Relaxed structures: NiSb

In NiSb, every Ni atom was replaced by Fe, Pd or Pt. Each began in the structure of NiSb, and the atoms and the lattice relaxed within its symmetry.

NiSb (P63/mmc), relaxed in LAK (VASP):
{"group": "P6_3/mmc", "cell": {"a": 3.998, "c": 5.226}, "sites": [["Ni", "2a", 0, 0, 0], ["Sb", "2c", "1/3", "2/3", 0.25]]}

FeSb (P63/mmc), spin-polarized, not the ground state, relaxed in PBEsol (VASP):
{"group": "P6_3/mmc", "cell": {"a": 3.948, "c": 4.947}, "sites": [["Fe", "2a", 0, 0, 0], ["Sb", "2c", "1/3", "2/3", 0.25]]}

FeSb (P63/mmc), spin-polarized, not the ground state, relaxed in LAK (VASP) (doubtful):
{"group": "P6_3/mmc", "cell": {"a": 4.259, "c": 5.21}, "sites": [["Fe", "2a", 0, 0, 0], ["Sb", "2c", "1/3", "2/3", 0.25]]}

PtSb (P63/mmc), relaxed in LAK (VASP):
{"group": "P6_3/mmc", "cell": {"a": 4.236, "c": 5.635}, "sites": [["Pt", "2a", 0, 0, 0], ["Sb", "2c", "1/3", "2/3", 0.25]]}

PdSb (P63/mmc), held on the lattice of NiSb, relaxed in PBEsol (VASP):
{"group": "P6_3/mmc", "cell": {"a": 3.914, "c": 5.075}, "sites": [["Pd", "2a", 0, 0, 0], ["Sb", "2c", "1/3", "2/3", 0.25]]}

PdSb (P63/mmc), held on the lattice of NiSb, relaxed in PBE (GPAW):
{"group": "P6_3/mmc", "cell": {"a": 3.97, "c": 5.149}, "sites": [["Pd", "2a", 0, 0, 0], ["Sb", "2c", "1/3", "2/3", 0.25]]}

PdSb (P63/mmc), held on the lattice of NiSb, relaxed in LAK (VASP):
{"group": "P6_3/mmc", "cell": {"a": 3.998, "c": 5.225}, "sites": [["Pd", "2a", 0, 0, 0], ["Sb", "2c", "1/3", "2/3", 0.25]]}
